Relaxed structures: CoCuAl

Hydrostatic pressure was applied to CoCuAl. The atoms and the lattice relaxed at each pressure.

CoCuAl (Pm), at 2.5 GPa, spin-polarized, relaxed in PBE (VASP):
{"group": "Pm", "cell": {"a": 4.732, "b": 4.877, "c": 6.387, "beta": 98.26}, "sites": [["Al", "1a", 0.7766, 0, 0.7589], ["Al", "1a", 0.9822, 0, 0.3941], ["Al", "1b", 0.1805, 0.5, 0.7227], ["Al", "1b", 0.5393, 0.5, 0.1074], ["Co", "1a", 0.2801, 0, 0.759], ["Co", "1a", 0.5745, 0, 0.0988], ["Co", "1b", 0.6877, 0.5, 0.773], ["Co", "1b", 0.9284, 0.5, 0.3805], ["Cu", "2c", 0.0656, 0.2503, 0.0621], ["Cu", "2c", 0.4597, 0.251, 0.4408]]}

CoCuAl (Pm), at 5 GPa, spin-polarized, relaxed in PBE (VASP):
{"group": "Pm", "cell": {"a": 4.707, "b": 4.852, "c": 6.352, "beta": 98.3}, "sites": [["Al", "1a", 0.7758, 0, 0.7587], ["Al", "1a", 0.9807, 0, 0.3943], ["Al", "1b", 0.1821, 0.5, 0.7236], ["Al", "1b", 0.541, 0.5, 0.107], ["Co", "1a", 0.2789, 0, 0.7586], ["Co", "1a", 0.5747, 0, 0.0988], ["Co", "1b", 0.689, 0.5, 0.772], ["Co", "1b", 0.9286, 0.5, 0.382], ["Cu", "2c", 0.0661, 0.2503, 0.0626], ["Cu", "2c", 0.4585, 0.2509, 0.4399]]}

CoCuAl (Pm), at 7.5 GPa, spin-polarized, relaxed in PBE (VASP):
{"group": "Pm", "cell": {"a": 4.684, "b": 4.829, "c": 6.319, "beta": 98.33}, "sites": [["Al", "1a", 0.7749, 0, 0.7585], ["Al", "1a", 0.9789, 0, 0.3945], ["Al", "1b", 0.184, 0.5, 0.7246], ["Al", "1b", 0.5428, 0.5, 0.1067], ["Co", "1a", 0.2777, 0, 0.7581], ["Co", "1a", 0.5749, 0, 0.0986], ["Co", "1b", 0.6905, 0.5, 0.771], ["Co", "1b", 0.9286, 0.5, 0.3836], ["Cu", "2c", 0.0667, 0.2504, 0.0632], ["Cu", "2c", 0.4571, 0.2508, 0.439]]}
